Crystal record: Cd2CrAlO5 (Ima2)

The starting structure is that of Ca2Al2O5 (Ima2), with the Al on one of its sites replaced by Cr, and Ca replaced by Cd.

Method
VASP relaxed the atoms and the lattice in PBE+U, with PBE PAW potentials (O, Al, Cr_pv, Cd), a 520 eV cutoff, Gaussian smearing of 0.05 eV, U = 3.7 eV on Cr d and 4×4×4 k-points along the computed cell's own vectors. r2SCAN was run once at that geometry, with no U, from the same starting spins. Its potential for Cr has the 3p shell in the core. The spins are collinear and spin–orbit coupling is left out, so no moment has an orbital part. An atom's moment is the part within a sphere round it, so the atoms' moments needn't add up to the cell's. In a test, such moments on V to Ni lay typically 0.2 to 0.4 μB from measured ordered moments. In a test, a search of spin orders like the one below ended with antiparallel spins for three in four known antiferromagnets, and with parallel ones for seven in eight ferromagnets.

Computing times, on virtual CPUs of a shared Intel Xeon server
Method | k-points | Work | Runs | Total CPU time
PBE+U (VASP) | 4×4×4 | 1 cell of 18 atoms, relaxed | 4 | 37 min
r2SCAN (VASP) | 4×4×4 | 1 cell of 18 atoms, fixed geometry | 1 | 41 min
A total includes any relaxation, mostly from another method's geometry, and further runs for band edges, spin states, other properties or references, whose cells and meshes can differ.

A machine-learned potential finds that the relaxed structure, once disturbed, distorts and gains about 5 meV per atom or more. The PBE+U formation energy is against the pure elements, each relaxed by the same method but with no U on Cr. It includes the fitted corrections of Wang et al. (2021) that the Materials Project uses: −0.687 eV for each O and −1.999 eV for each Cr. In a test on known compounds, such values lay typically 0.05 eV per atom from measured enthalpies, and over 0.18 in one case of ten. It doesn't show whether the crystal is stable against other compounds.

Structure
The crystal is orthorhombic, Ima2 (No. 46), with a = 14.892 Å, b = 5.398 Å, c = 5.391 Å. These and the sites are of the conventional cell, and the computed one has 18 atoms.

Element | Site | Position | Spin moment in PBE+U (μB) | Spin moment in r2SCAN (μB)
O | 8c | 0.5206, 0.2456, 0.2534 | 0.00 | 0.00
O | 4b | 3/4, 0.1253, 0.1069 | −0.03 | −0.01
O | 8c | 0.1313, 0.4244, 0.0257 | 0.00 | 0.02
Al | 4a | 0, 0, 0.5041 | 0.01 | 0.01
Cr | 4b | 3/4, 0.0451, 0.4604 | 2.91 | 2.82
Cd | 8c | 0.1070, 0.4885, 0.4895 | 0.00 | 0.00

Results
Property | Method and value
Net spin moment of the 18-atom cell | PBE+U gives 6.00 μB, r2SCAN gives 6.00 μB
Formation energy | PBE+U gives −2.008 eV/atom
Volume | PBE+U gives 12.04 Å³ per atom

In PBE+U the state given has parallel spins, and a gap at the computed k-points. Its spins started with sizes of 4 μB on Cr. The crystal was first relaxed from a start with parallel spins, and one other pattern of signs was then tried at that geometry. The first state is the one given. The other had antiparallel spins that cancel, and lay 20 meV per atom of Cr above it. An order that wasn't tried may lie lower. The relaxation kept the symmetry of the atoms and their starting spins. Any distortions of under 0.02 Å were then averaged out.